Crystal record: KCuBi2O2S2 (P-4m2)

This crystal was derived from AgCuBi2O2S2 (P-4m2) by replacing Ag by Li, then replacing Li by K.

We optimised the atoms and lattice with plane-wave r2SCAN+D3(BJ) in VASP, keeping the symmetry. We then ran the hybrid HSE06+D3(BJ) (VASP) and SG4 (VASP) on the result. For comparison we relaxed it with rev-vdW-DF2 (VASP).

Computing times, on virtual CPUs of a shared Intel Xeon server
Method | k-points | One run
r2SCAN+D3(BJ) (VASP) | 10×10×5 | 4.3 min on 8 CPUs
rev-vdW-DF2 (VASP) | 10×10×5 | 1.8 min on 4 CPUs
SG4 (VASP) | 10×10×5 | 4.5 min on 1 CPU
r2SCAN+rVV10 (VASP) | 10×10×5 | 9.1 min on 2 CPUs
HSE06+D3(BJ) (VASP) | 6×6×3 | 20 min on 16 CPUs
One run is the wall time to compute the 8-atom cell from scratch, at fixed geometry with those k-points, plus any analysis of its bands, orbitals and charges, which differs between methods.

A machine-learned potential finds that this structure, once disturbed, distorts and gains at least 217 meV per atom. Spin-orbit coupling is left out of the properties listed below, though the crystal holds Bi. The formation energy's elemental references include the S8 molecule. SG4 is a GGA for solids, built on the semiclassical atom's expansion to fourth order. SG4 typically makes a semiconductor's gap 1.2 eV too narrow.

data_KCuBi2O2S2
_symmetry_space_group_name_H-M 'P-4m2'
_symmetry_Int_Tables_number 115
_cell_length_a 4.012
_cell_length_b 4.012
_cell_length_c 9.157
_cell_angle_alpha 90
_cell_angle_beta 90
_cell_angle_gamma 90
loop_
_atom_site_label
_atom_site_fract_x
_atom_site_fract_y
_atom_site_fract_z
O1 0.5 0.5 0.5
O2 0 0 0.5
S1 0.5 0 0.2041
Cu1 0.5 0.5 0
K1 0 0 0
Bi1 0 0.5 0.3681

Bi has 4 O at 2.34 Å.

Property | r2SCAN+D3(BJ) | HSE06+D3(BJ) | rev-vdW-DF2 | SG4
Band gap (eV) | 1.13 | 1.90 | 0.76 | 0.76
Formation energy (eV/atom) | −0.727 | n/a | −0.732 | n/a
Volume per atom (Å³) | 18.42 | n/a | 18.78 | n/a
Harmonic-mean electron mass (m_e) | 0.239 | n/a | 0.206 | 0.204
Harmonic-mean hole mass (m_e) | 1.03 | n/a | 0.96 | 0.94

In r2SCAN+D3(BJ) the gap is indirect; the valence edge is mainly Cu d and S p.